Relaxed structures: LaPb3

Biaxial strain was applied to LaPb3 in the (001) plane. Positive strain is tensile. The atoms and the rest of the lattice relaxed, so that the only stress is the imposed one.

LaPb3 (Pm-3m), -2% biaxial strain in the (001) plane, relaxed in r2SCAN (our DFT code):
{"group": "P4/mmm", "cell": {"a": 4.85, "c": 5.091}, "sites": [["La", "1a", 0, 0, 0], ["Pb", "1c", 0.5, 0.5, 0], ["Pb", "2e", 0, 0.5, 0.5]]}

LaPb3 (Pm-3m), -2% biaxial strain in the (001) plane, relaxed in PBEsol (GPAW):
{"group": "P4/mmm", "cell": {"a": 4.777, "c": 5.007}, "sites": [["La", "1a", 0, 0, 0], ["Pb", "1c", 0.5, 0.5, 0], ["Pb", "2e", 0, 0.5, 0.5]]}

LaPb3 (Pm-3m), -2% biaxial strain in the (001) plane, relaxed in LDA (VASP):
{"group": "P4/mmm", "cell": {"a": 4.738, "c": 4.968}, "sites": [["La", "1a", 0, 0, 0], ["Pb", "1c", 0.5, 0.5, 0], ["Pb", "2e", 0, 0.5, 0.5]]}

LaPb3 (Pm-3m), -2% biaxial strain in the (001) plane, relaxed in r2SCAN+SOC (our DFT code):
{"group": "P4/mmm", "cell": {"a": 4.847, "c": 5.07}, "sites": [["La", "1a", 0, 0, 0], ["Pb", "1c", 0.5, 0.5, 0], ["Pb", "2e", 0, 0.5, 0.5]]}

LaPb3 (Pm-3m), -1% biaxial strain in the (001) plane, relaxed in r2SCAN (our DFT code):
{"group": "P4/mmm", "cell": {"a": 4.899, "c": 5.024}, "sites": [["La", "1a", 0, 0, 0], ["Pb", "1c", 0.5, 0.5, 0], ["Pb", "2e", 0, 0.5, 0.5]]}

LaPb3 (Pm-3m), -1% biaxial strain in the (001) plane, relaxed in PBEsol (GPAW):
{"group": "P4/mmm", "cell": {"a": 4.826, "c": 4.942}, "sites": [["La", "1a", 0, 0, 0], ["Pb", "1c", 0.5, 0.5, 0], ["Pb", "2e", 0, 0.5, 0.5]]}

LaPb3 (Pm-3m), -1% biaxial strain in the (001) plane, relaxed in LDA (VASP):
{"group": "P4/mmm", "cell": {"a": 4.786, "c": 4.902}, "sites": [["La", "1a", 0, 0, 0], ["Pb", "1c", 0.5, 0.5, 0], ["Pb", "2e", 0, 0.5, 0.5]]}

LaPb3 (Pm-3m), -1% biaxial strain in the (001) plane, relaxed in r2SCAN+SOC (our DFT code):
{"group": "P4/mmm", "cell": {"a": 4.896, "c": 5.01}, "sites": [["La", "1a", 0, 0, 0], ["Pb", "1c", 0.5, 0.5, 0], ["Pb", "2e", 0, 0.5, 0.5]]}

LaPb3 (Pm-3m), +1% biaxial strain in the (001) plane, relaxed in r2SCAN (our DFT code):
{"group": "P4/mmm", "cell": {"a": 4.998, "c": 4.881}, "sites": [["La", "1a", 0, 0, 0], ["Pb", "1c", 0.5, 0.5, 0], ["Pb", "2e", 0, 0.5, 0.5]]}

LaPb3 (Pm-3m), +1% biaxial strain in the (001) plane, relaxed in PBEsol (GPAW):
{"group": "P4/mmm", "cell": {"a": 4.923, "c": 4.814}, "sites": [["La", "1a", 0, 0, 0], ["Pb", "1c", 0.5, 0.5, 0], ["Pb", "2e", 0, 0.5, 0.5]]}

LaPb3 (Pm-3m), +1% biaxial strain in the (001) plane, relaxed in LDA (VASP):
{"group": "P4/mmm", "cell": {"a": 4.883, "c": 4.773}, "sites": [["La", "1a", 0, 0, 0], ["Pb", "1c", 0.5, 0.5, 0], ["Pb", "2e", 0, 0.5, 0.5]]}

LaPb3 (Pm-3m), +1% biaxial strain in the (001) plane, relaxed in r2SCAN+SOC (our DFT code):
{"group": "P4/mmm", "cell": {"a": 4.995, "c": 4.881}, "sites": [["La", "1a", 0, 0, 0], ["Pb", "1c", 0.5, 0.5, 0], ["Pb", "2e", 0, 0.5, 0.5]]}

LaPb3 (Pm-3m), +2% biaxial strain in the (001) plane, relaxed in r2SCAN (our DFT code):
{"group": "P4/mmm", "cell": {"a": 5.048, "c": 4.821}, "sites": [["La", "1a", 0, 0, 0], ["Pb", "1c", 0.5, 0.5, 0], ["Pb", "2e", 0, 0.5, 0.5]]}

LaPb3 (Pm-3m), +2% biaxial strain in the (001) plane, relaxed in PBEsol (GPAW):
{"group": "P4/mmm", "cell": {"a": 4.972, "c": 4.756}, "sites": [["La", "1a", 0, 0, 0], ["Pb", "1c", 0.5, 0.5, 0], ["Pb", "2e", 0, 0.5, 0.5]]}

LaPb3 (Pm-3m), +2% biaxial strain in the (001) plane, relaxed in LDA (VASP):
{"group": "P4/mmm", "cell": {"a": 4.931, "c": 4.716}, "sites": [["La", "1a", 0, 0, 0], ["Pb", "1c", 0.5, 0.5, 0], ["Pb", "2e", 0, 0.5, 0.5]]}

LaPb3 (Pm-3m), +2% biaxial strain in the (001) plane, relaxed in r2SCAN+SOC (our DFT code):
{"group": "P4/mmm", "cell": {"a": 5.044, "c": 4.82}, "sites": [["La", "1a", 0, 0, 0], ["Pb", "1c", 0.5, 0.5, 0], ["Pb", "2e", 0, 0.5, 0.5]]}

LaPb3 (Pm-3m), +2% biaxial strain in the (001) plane, other dimensions held, relaxed in r2SCAN (our DFT code):
{"group": "P4/mmm", "cell": {"a": 5.048, "c": 4.949}, "sites": [["La", "1a", 0, 0, 0], ["Pb", "1c", 0.5, 0.5, 0], ["Pb", "2e", 0, 0.5, 0.5]]}

LaPb3 (Pm-3m), +2% biaxial strain in the (001) plane, other dimensions held, relaxed in PBEsol (GPAW):
{"group": "P4/mmm", "cell": {"a": 4.972, "c": 4.874}, "sites": [["La", "1a", 0, 0, 0], ["Pb", "1c", 0.5, 0.5, 0], ["Pb", "2e", 0, 0.5, 0.5]]}

LaPb3 (Pm-3m), +2% biaxial strain in the (001) plane, other dimensions held, relaxed in LDA (VASP):
{"group": "P4/mmm", "cell": {"a": 4.931, "c": 4.834}, "sites": [["La", "1a", 0, 0, 0], ["Pb", "1c", 0.5, 0.5, 0], ["Pb", "2e", 0, 0.5, 0.5]]}

LaPb3 (Pm-3m), +2% biaxial strain in the (001) plane, other dimensions held, relaxed in r2SCAN+SOC (our DFT code):
{"group": "P4/mmm", "cell": {"a": 5.044, "c": 4.946}, "sites": [["La", "1a", 0, 0, 0], ["Pb", "1c", 0.5, 0.5, 0], ["Pb", "2e", 0, 0.5, 0.5]]}
